Relaxed structures: HfPt2S6

In HfPt2S6, one Hf atom in 4 was replaced by Y, Zr or Bi. All runs used one cell of 36 atoms, in which the atoms and the lattice relaxed.

HfPt2S6 (R-3), relaxed in r2SCAN+D3(BJ):
{"group": "R-3", "cell": {"a": 6.061, "c": 17.276}, "sites": [["Hf", "3a", 0, 0, 0], ["Pt", "6c", 0, 0, 0.334], ["S", "18f", 0.0022, 0.6487, 0.9201]]}

Y substituting for Hf in HfPt2S6 (R-3), 1 in 4, relaxed in r2SCAN+D3(BJ):
{"group": "R-3", "cell": {"a": 12.171, "c": 17.227}, "sites": [["Hf", "9e", 0, 0.5, 0], ["Pt", "6c", 0, 0, 0.3339], ["Pt", "18f", 0.0017, 0.5015, 0.334], ["S", "18f", 0.0003, 0.1873, 0.082], ["S", "18f", 0.002, 0.6774, 0.0798], ["S", "18f", 0.008, 0.1644, 0.7469], ["S", "18f", 0.0085, 0.8424, 0.5865], ["Y", "3a", 0, 0, 0]]}

Y substituting for Hf in HfPt2S6 (R-3), 1 in 4, relaxed in rVV10:
{"group": "R-3", "cell": {"a": 12.425, "c": 16.79}, "sites": [["Hf", "9e", 0, 0.5, 0], ["Pt", "6c", 0, 0, 0.334], ["Pt", "18f", 0.0019, 0.5016, 0.3343], ["S", "18f", 0.0006, 0.1859, 0.0848], ["S", "18f", 0.0026, 0.6764, 0.0827], ["S", "18f", 0.0066, 0.1642, 0.7499], ["S", "18f", 0.0074, 0.8411, 0.5837], ["Y", "3a", 0, 0, 0]]}

Zr substituting for Hf in HfPt2S6 (R-3), 1 in 4, relaxed in r2SCAN+D3(BJ):
{"group": "R-3", "cell": {"a": 12.121, "c": 17.288}, "sites": [["Hf", "9e", 0, 0.5, 0], ["Pt", "6c", 0, 0, 0.3339], ["Pt", "18f", 0.0001, 0.5, 0.3341], ["S", "18f", 0.0011, 0.1782, 0.0807], ["S", "18f", 0.0012, 0.6768, 0.0799], ["S", "18f", 0.009, 0.1656, 0.7466], ["S", "18f", 0.0101, 0.8424, 0.5868], ["Zr", "3a", 0, 0, 0]]}

Zr substituting for Hf in HfPt2S6 (R-3), 1 in 4, relaxed in rVV10:
{"group": "R-3", "cell": {"a": 12.349, "c": 17.022}, "sites": [["Hf", "9e", 0, 0.5, 0], ["Pt", "6c", 0, 0, 0.3341], ["Pt", "18f", 0, 0.5, 0.3343], ["S", "18f", 0.0013, 0.177, 0.0829], ["S", "18f", 0.0015, 0.6759, 0.0822], ["S", "18f", 0.0078, 0.1654, 0.7489], ["S", "18f", 0.0091, 0.8412, 0.5845], ["Zr", "3a", 0, 0, 0]]}

Bi substituting for Hf in HfPt2S6 (R-3), 1 in 4, spin-polarized, relaxed in r2SCAN+D3(BJ):
{"group": "R-3", "cell": {"a": 12.243, "c": 17.087}, "sites": [["Bi", "3a", 0, 0, 0], ["Hf", "9e", 0, 0.5, 0], ["Pt", "6c", 0, 0, 0.334], ["Pt", "18f", 0.0041, 0.5022, 0.3341], ["S", "18f", 0.001, 0.1879, 0.0799], ["S", "18f", 0.0013, 0.6762, 0.0802], ["S", "18f", 0.0069, 0.1633, 0.7472], ["S", "18f", 0.008, 0.8424, 0.5863]]}

Bi substituting for Hf in HfPt2S6 (R-3), 1 in 4, spin-polarized, relaxed in rVV10:
{"group": "R-3", "cell": {"a": 12.49, "c": 16.78}, "sites": [["Bi", "3a", 0, 0, 0], ["Hf", "9e", 0, 0.5, 0], ["Pt", "6c", 0, 0, 0.3341], ["Pt", "18f", 0.0045, 0.5024, 0.3343], ["S", "18f", 0.0012, 0.1881, 0.0825], ["S", "18f", 0.0016, 0.675, 0.0827], ["S", "18f", 0.0056, 0.1629, 0.7497], ["S", "18f", 0.0069, 0.8413, 0.584]]}
